Relaxed structures: CsCaSbCl6

In CsCaSbCl6, every Ca atom was replaced by Mg, Zn or Cd. Each began in the structure of CsCaSbCl6, and the atoms and the lattice relaxed within its symmetry.

CsCaSbCl6 (P312), relaxed in r2SCAN+D3(BJ)-ATM:
{"group": "P312", "cell": {"a": 7.043, "c": 7.546}, "sites": [["Ca", "1d", "1/3", "2/3", 0.5], ["Cl", "6l", 0.378, 0.0071, 0.7038], ["Cs", "1a", 0, 0, 0], ["Sb", "1f", "2/3", "1/3", 0.5]]}

CsMgSbCl6 (P312), relaxed in PBEsol:
{"group": "P312", "cell": {"a": 6.717, "c": 7.669}, "sites": [["Cl", "6l", 0.0168, 0.3806, 0.692], ["Cs", "1a", 0, 0, 0], ["Mg", "1d", "1/3", "2/3", 0.5], ["Sb", "1f", "2/3", "1/3", 0.5]]}

CsZnSbCl6 (P312), relaxed in PBEsol:
{"group": "P312", "cell": {"a": 6.655, "c": 7.675}, "sites": [["Cl", "6l", 0.0228, 0.3827, 0.689], ["Cs", "1a", 0, 0, 0], ["Sb", "1f", "2/3", "1/3", 0.5], ["Zn", "1d", "1/3", "2/3", 0.5]]}

CsCdSbCl6 (P312), relaxed in PBEsol:
{"group": "P312", "cell": {"a": 6.872, "c": 7.622}, "sites": [["Cd", "1d", "1/3", "2/3", 0.5], ["Cl", "6l", 0.0041, 0.3771, 0.6991], ["Cs", "1a", 0, 0, 0], ["Sb", "1f", "2/3", "1/3", 0.5]]}

CsCdSbCl6 (P312), relaxed in r2SCAN+D3(BJ)-ATM:
{"group": "P312", "cell": {"a": 6.872, "c": 7.701}, "sites": [["Cd", "1d", "1/3", "2/3", 0.5], ["Cl", "6l", 0.0034, 0.3738, 0.6981], ["Cs", "1a", 0, 0, 0], ["Sb", "1f", "2/3", "1/3", 0.5]]}
